Relaxed structures: Sr3HfTi2O9

In Sr3HfTi2O9, one Ti atom in 4 was replaced by Ni or Bi. All runs used one cell of 30 atoms, in which the atoms and the lattice relaxed.

Sr3HfTi2O9 (P-3m1), relaxed in r2SCAN (VASP):
{"group": "P-3m1", "cell": {"a": 5.62, "c": 6.897}, "sites": [["Hf", "1b", 0, 0, 0.5], ["O", "3e", 0, 0.5, 0], ["O", "6i", 0.1706, 0.3412, 0.3268], ["Sr", "1a", 0, 0, 0], ["Sr", "2d", "1/3", "2/3", 0.6744], ["Ti", "2d", "1/3", "2/3", 0.1628]]}

Ni substituting for Ti in Sr3HfTi2O9 (P-3m1), 1 in 4, relaxed in r2SCAN (VASP):
30
Lattice="-2.7883 4.8295 0 -2.7883 -4.8295 0 0 0 13.6913" pbc="T T T"
O -4.15 -2.396 0.044
O -1.426 -2.396 0.044
O -2.788 -0.037 0.044
Sr 0 0 0.035
Ni -2.788 -1.61 1.125
O -2.788 -3.142 2.201
O -4.115 -0.844 2.201
O -1.461 -0.844 2.201
Sr -2.788 1.61 2.2
Hf 0 0 3.364
Sr -2.788 -1.61 4.541
O -4.159 0.819 4.569
O -1.418 0.819 4.569
O -2.788 3.192 4.569
Ti -2.788 1.61 5.712
O -2.788 0.003 6.829
Sr 0 0 6.822
O -4.18 2.413 6.829
O -1.397 2.413 6.829
Ti -2.788 -1.61 7.958
O -2.788 -3.186 9.086
O -4.153 -0.822 9.086
O -1.423 -0.822 9.086
Sr -2.788 1.61 9.086
Hf 0 0 10.287
O -4.142 0.828 11.49
O -1.434 0.828 11.49
O -2.788 3.173 11.49
Sr -2.788 -1.61 11.569
Ti -2.788 1.61 12.633

Ni substituting for Ti in Sr3HfTi2O9 (P-3m1), 1 in 4, relaxed in PBEsol (VASP):
30
Lattice="-2.777 4.81 0 -2.777 -4.81 0 0 0 13.6368" pbc="T T T"
O -4.133 -2.386 0.044
O -1.421 -2.386 0.044
O -2.777 -0.037 0.044
Sr 0 0 0.032
Ni -2.777 -1.603 1.118
O -2.777 -3.128 2.188
O -4.097 -0.841 2.188
O -1.457 -0.841 2.188
Sr -2.777 1.603 2.197
Hf 0 0 3.344
Sr -2.777 -1.603 4.527
O -4.141 0.816 4.55
O -1.413 0.816 4.55
O -2.777 3.179 4.55
Ti -2.777 1.603 5.692
O -2.777 0.003 6.799
Sr 0 0 6.795
O -4.163 2.403 6.799
O -1.391 2.403 6.799
Ti -2.777 -1.603 7.925
O -2.777 -3.173 9.045
O -4.136 -0.819 9.045
O -1.418 -0.819 9.045
Sr -2.777 1.603 9.049
Hf 0 0 10.25
O -4.123 0.826 11.448
O -1.431 0.826 11.448
O -2.777 3.158 11.448
Sr -2.777 -1.603 11.529
Ti -2.777 1.603 12.596

Bi substituting for Ti in Sr3HfTi2O9 (P-3m1), 1 in 4, spin-polarized, relaxed in r2SCAN (VASP):
30
Lattice="-2.8487 4.9341 0 -2.8487 -4.9341 0 0 0 14.1729" pbc="T T T"
Bi -2.849 -1.645 1.16
O -2.849 -3.313 2.497
O -4.294 -0.811 2.497
O -1.404 -0.811 2.497
Sr -2.849 1.645 2.654
Hf 0 0 3.706
Sr -2.849 -1.645 4.92
O -4.227 0.849 4.864
O -1.47 0.849 4.864
O -2.849 3.236 4.864
Ti -2.849 1.645 6.045
O -1.425 -2.467 7.11
O -2.849 0 7.11
Sr 0 0 7.137
O -1.424 2.467 7.11
Ti -2.849 -1.645 8.267
O -2.849 -3.252 9.347
O -4.24 -0.841 9.347
O -1.457 -0.841 9.347
Sr -2.849 1.645 9.408
Hf 0 0 10.561
O -4.245 0.839 11.715
O -1.453 0.839 11.715
O -2.849 3.257 11.715
Sr -2.849 -1.645 11.769
Ti -2.849 1.645 12.888
Sr 0 0 13.977
O -2.849 0.055 13.95
O -4.226 2.44 13.95
O -1.472 2.44 13.95

Bi substituting for Ti in Sr3HfTi2O9 (P-3m1), 1 in 4, spin-polarized, relaxed in PBEsol (VASP):
30
Lattice="-2.8357 4.9115 0 -2.8357 -4.9115 0 0 0 14.1805" pbc="T T T"
Bi -2.836 -1.637 1.166
O -2.836 -3.288 2.52
O -4.266 -0.812 2.52
O -1.406 -0.812 2.52
Sr -2.836 1.637 2.743
Hf 0 0 3.717
Sr -2.836 -1.637 4.936
O -4.206 0.846 4.878
O -1.466 0.846 4.878
O -2.836 3.219 4.878
Ti -2.836 1.637 6.072
O -4.252 -2.455 7.115
O -1.419 -2.455 7.115
O -2.836 -0.002 7.115
Sr 0 0 7.14
Ti -2.836 -1.637 8.272
O -2.836 -3.238 9.338
O -4.222 -0.837 9.338
O -1.449 -0.837 9.338
Sr -2.836 1.637 9.425
Hf 0 0 10.554
O -4.223 0.836 11.708
O -1.448 0.836 11.708
O -2.836 3.239 11.708
Sr -2.836 -1.637 11.783
Ti -2.836 1.637 12.896
O -2.836 0.041 13.924
Sr 0 0 13.918
O -4.218 2.435 13.924
O -1.453 2.435 13.924
